InGaY4P6 (Cm)

This crystal was derived from InGaAl4N6 (Cm; itself made from AlN by substitution) by replacing Al by Y, then replacing N by P.

We optimised the atoms and lattice with plane-wave r2SCAN in our DFT code, keeping the symmetry. We then ran G0W0@r2SCAN (VASP) on the result. For comparison we relaxed it with PBEsol (our DFT code).

Computing times, on virtual CPUs of a shared AMD EPYC server
Method | k-points | One run
r2SCAN (our DFT code) | 6×6×3 | 2.1 min on 1 CPU
r2SCAN (VASP) | 6×6×3 | not given
PBEsol (our DFT code) | 6×6×3 | 78 s on 1 CPU
MS0 (VASP) | 6×6×3 | not given
r2SCAN+SOC (our DFT code) | 6×6×3 | 2.5 min on 2 CPUs
HISS (our DFT code) | 3×3×2 | 1.9 min on 1 CPU
HSE06 (our DFT code) | 6×6×3 | 81 s on 6 CPUs
G0W0@r2SCAN (VASP) | 3×3×2 | not given
evGW@r2SCAN (VASP) | 3×3×1 | not given
One run is the wall time to compute the 12-atom cell from scratch, at fixed geometry with those k-points, plus any analysis of its bands, orbitals and charges, which differs between methods.

The G0W0@r2SCAN gap is rough, as its basis and k-mesh aren't fully converged. The formation energy's elemental references include orthorhombic P.

Method | Band gap (eV) | Formation energy (eV/atom) | Volume per atom (Å³)
r2SCAN | 0.11 | −1.056 | 26.26
G0W0@r2SCAN | 0.54 | n/a | n/a
PBEsol | 0.00 | −0.858 | 25.45

The r2SCAN gap is so narrow that the bands may be crossed or inverted. evGW@r2SCAN tends to overestimate gaps. The self-consistent evGW@r2SCAN in the program VASP gives a band gap of 0.62 eV.

At 0 K, PBEsol finds it unstable against strain.

The crystal is monoclinic (Cm). Its primitive cell in extended XYZ format, in Å:
12
Lattice="0 -4.3821 0 -7.0473 2.1911 -0.8107 1.2564 0 -10.0613" pbc="T T T"
P -4.282 -2.191 -8.604
P -3.432 0 -1.079
P -0.319 -2.191 -1.718
P -5.217 -2.191 -4.945
P -1.989 0 -4.738
P -0.414 -2.191 -7.787
Y -5.028 0 -10.037
Y -4.69 0 -3.583
Y 0.364 0 -6.339
Y -2.819 -2.191 -6.191
Ga -1.3 0 -2.423
In -1.936 -2.191 -9.814

Y has 5 P at 2.63 to 3.06 Å; In has 4 P at 2.53 to 2.64 Å; Ga has 4 P at 2.42 to 2.52 Å.